Tetragonal LaCu2O4 from first principles

The starting structure is a calculated one from the Alexandria database (agm003216164).

Method
r2SCAN: meta-GGA DFT (VASP), gave the structure
PBEsol: plane-wave DFT (VASP), relaxed for itself
MACE-MPA-0: machine-learned potential, relaxed for itself

Computing times, on virtual CPUs of a shared Intel Xeon server
Method | k-points | One run
r2SCAN (VASP) | 7×7×7 | not given
r2SCAN (GPAW) | 7×7×7 | 23 min on 8 CPUs
PBEsol (VASP) | 7×7×7 | not given
HSE06 (VASP) | 4×4×4 | not given
MACE-MPA-0 | n/a | under 1 s on 1 CPU
PBEsol+DMFT (w2dynamics) | 6×6×6 | not given
One run is the wall time to compute the 14-atom cell from scratch, at fixed geometry with those k-points, plus any analysis of its bands, orbitals and charges, which differs between methods. DMFT's k-points and times are for primitive cells, which can have fewer atoms, and one run covers its bands and all the iterations of its loop.

r2SCAN tends to overstate a metal's moments. The density of states is a broadened average over interpolated bands, and can be 20% or more from the value at the Fermi level itself. The spins were started parallel, and another order may lie lower.

Structure
The crystal is tetragonal (I41/a). Its primitive cell in fractional coordinates:
a, b, c = 6.406, 6.406, 6.406 Å; α, β, γ = 125.42°, 125.42°, 80.85°
O 0.7266 0.5929 0.4179
O 0.0234 0.6571 0.0821
O 0.3429 0.425 0.3663
O 0.4071 0.825 0.1337
O 0.175 0.3086 0.5821
O 0.575 0.9414 0.9179
O 0.0586 0.9766 0.6337
O 0.6914 0.2734 0.8663
Cu 0.875 0.625 0.25
Cu 0.375 0.625 0.25
Cu 0.375 0.625 0.75
Cu 0.375 0.125 0.75
La 0.75 0.25 0.5
La 0 0 0

Properties
Formation energy (eV/atom): r2SCAN gives −1.889, PBEsol gives −1.719, MACE-MPA-0 gives −1.798
Spin moment per atom (μB): r2SCAN gives 0.14, PBEsol gives 0.12
Volume per atom (Å³): r2SCAN gives 12.02, PBEsol gives 11.84, MACE-MPA-0 gives 12.30
Bulk modulus (GPa): MACE-MPA-0 gives 136
Density of states within 0.4 eV of E_F (states/eV per atom): r2SCAN gives 0.22, PBEsol gives 0.40

It has no band gap in r2SCAN, and the states at the Fermi level are mainly Cu d and O p. Dynamical mean-field theory (PBEsol+DMFT in w2dynamics; U = 9.4 eV and J = 0.98 eV on Cu d; a static U of 8 eV on O p; no 4f states) describes the paramagnet at 600 K. Such results depend on U and J, and some true Mott insulators stay metals. The paramagnet is a metal whose quasiparticles are damped, so its mass enhancement is rough. It has a mass enhancement of 2.1 and no large unscreened d moment.

Stability
At 0 K, MACE-MPA-0 finds no imaginary vibration at the zone centre.